Relaxed structures: CoNiB2

Films of CoNiB2 with (110) faces were cut to different thicknesses. Each has the bulk's composition, and bare surfaces. Indices refer to the conventional cell of the ordered crystal (Amm2). The in-plane lattice was held at the bulk's, and all atoms relaxed.

The (110) surface of CoNiB2 (Amm2), 4.1 Å film, relaxed in PBEsol (VASP):
16
Lattice="7.2169 0 0 0 4.1347 0 0 0 16.0991" pbc="T T F"
Ni 4.626 0.963 6.628
B 6.604 0.98 6.584
B 4.204 3.081 6.648
Co 6.157 3.031 6.765
Ni 1.033 1.934 7.379
B 3.059 1.95 7.381
B 0.564 4.023 7.395
Co 2.621 3.987 7.561
Co 6.229 0.996 8.538
B 4.172 0.959 8.704
Ni 4.641 3.048 8.721
B 6.668 3.032 8.718
Co 2.549 1.951 9.334
B 0.596 1.902 9.451
Ni 1.018 4.019 9.471
B 2.995 4.002 9.515

The (110) surface of CoNiB2 (Amm2), 5.2 Å film, relaxed in PBEsol (VASP):
20
Lattice="7.2169 0 0 0 4.1347 0 0 0 17.1321" pbc="T T F"
Ni 4.626 1.006 6.581
B 6.627 1.043 6.552
B 4.164 3.123 6.575
Co 6.174 3.085 6.66
B 3.052 2.007 7.409
B 0.56 4.079 7.39
Ni 1.018 1.978 7.525
Co 2.614 4.041 7.63
B 4.119 0.922 8.566
Co 6.215 0.922 8.566
Ni 4.647 2.989 8.566
B 6.735 2.989 8.566
Co 2.614 1.938 9.502
Ni 1.018 4.001 9.607
B 0.56 1.9 9.742
B 3.052 3.972 9.724
Co 6.174 2.894 10.472
Ni 4.626 0.838 10.552
B 6.627 0.801 10.58
B 4.164 2.856 10.557

The (110) surface of CoNiB2 (Amm2), 6.2 Å film, relaxed in PBEsol (VASP):
24
Lattice="7.2169 0 0 0 4.1347 0 0 0 18.1652" pbc="T T F"
Ni 4.644 1.022 6.597
B 6.619 1.038 6.572
B 4.187 3.126 6.603
Co 6.158 3.089 6.67
B 3.052 2.007 7.387
B 0.553 4.065 7.375
Ni 1.007 1.96 7.505
Co 2.636 4.043 7.581
B 4.131 0.944 8.557
B 6.695 2.995 8.555
Co 6.193 0.936 8.673
Ni 4.644 3.007 8.688
Co 2.585 1.905 9.492
Ni 1.035 3.969 9.477
B 0.522 1.896 9.609
B 3.087 3.98 9.61
Co 6.244 2.933 10.584
Ni 4.615 0.88 10.66
B 6.66 0.834 10.778
B 4.161 2.91 10.79
Co 2.549 3.886 11.495
Ni 1.036 1.819 11.569
B 3.011 1.803 11.593
B 0.579 3.85 11.562
